Relaxed structures: MgPb4S5

In MgPb4S5, every Mg atom was replaced by Be, Zn, Sn or Hg. Each began in the structure of MgPb4S5, and the atoms and the lattice relaxed within its symmetry.

MgPb4S5 (R-3m), relaxed in vdW-DF-cx (SIESTA):
{"group": "R-3m", "cell": {"a": 4.106, "c": 50.968}, "sites": [["Mg", "3a", 0, 0, 0], ["Pb", "6c", 0, 0, 0.2014], ["Pb", "6c", 0, 0, 0.3958], ["S", "3b", 0, 0, 0.5], ["S", "6c", 0, 0, 0.0972], ["S", "6c", 0, 0, 0.3068]]}

BePb4S5 (R-3m), unstable to distortion according to a learned potential, relaxed in PBEsol (VASP):
{"group": "R-3m", "cell": {"a": 3.956, "c": 50.269}, "sites": [["Be", "3a", 0, 0, 0], ["Pb", "6c", 0, 0, 0.2025], ["Pb", "6c", 0, 0, 0.3927], ["S", "3b", 0, 0, 0.5], ["S", "6c", 0, 0, 0.095], ["S", "6c", 0, 0, 0.311]]}

ZnPb4S5 (R-3m), unstable to distortion according to a learned potential, relaxed in r2SCAN (VASP):
{"group": "R-3m", "cell": {"a": 4.079, "c": 50.683}, "sites": [["Pb", "6c", 0, 0, 0.2019], ["Pb", "6c", 0, 0, 0.3944], ["S", "3b", 0, 0, 0.5], ["S", "6c", 0, 0, 0.0962], ["S", "6c", 0, 0, 0.3081], ["Zn", "3a", 0, 0, 0]]}

ZnPb4S5 (R-3m), unstable to distortion according to a learned potential, relaxed in PBEsol (VASP):
{"group": "R-3m", "cell": {"a": 4.036, "c": 49.99}, "sites": [["Pb", "6c", 0, 0, 0.202], ["Pb", "6c", 0, 0, 0.3943], ["S", "3b", 0, 0, 0.5], ["S", "6c", 0, 0, 0.0961], ["S", "6c", 0, 0, 0.3083], ["Zn", "3a", 0, 0, 0]]}

SnPb4S5 (R-3m), relaxed in r2SCAN (VASP):
{"group": "R-3m", "cell": {"a": 4.203, "c": 51.481}, "sites": [["Pb", "6c", 0, 0, 0.2004], ["Pb", "6c", 0, 0, 0.3989], ["S", "3b", 0, 0, 0.5], ["S", "6c", 0, 0, 0.0993], ["S", "6c", 0, 0, 0.3016], ["Sn", "3a", 0, 0, 0]]}

HgPb4S5 (R-3m), unstable to distortion according to a learned potential, relaxed in PBEsol (VASP):
{"group": "R-3m", "cell": {"a": 4.127, "c": 49.918}, "sites": [["Hg", "3a", 0, 0, 0], ["Pb", "6c", 0, 0, 0.2012], ["Pb", "6c", 0, 0, 0.3965], ["S", "3b", 0, 0, 0.5], ["S", "6c", 0, 0, 0.0976], ["S", "6c", 0, 0, 0.3044]]}

HgPb4S5 (R-3m), unstable to distortion according to a learned potential, relaxed in vdW-DF-cx (SIESTA):
{"group": "R-3m", "cell": {"a": 4.16, "c": 50.483}, "sites": [["Hg", "3a", 0, 0, 0], ["Pb", "6c", 0, 0, 0.2012], ["Pb", "6c", 0, 0, 0.3964], ["S", "3b", 0, 0, 0.5], ["S", "6c", 0, 0, 0.0975], ["S", "6c", 0, 0, 0.3049]]}
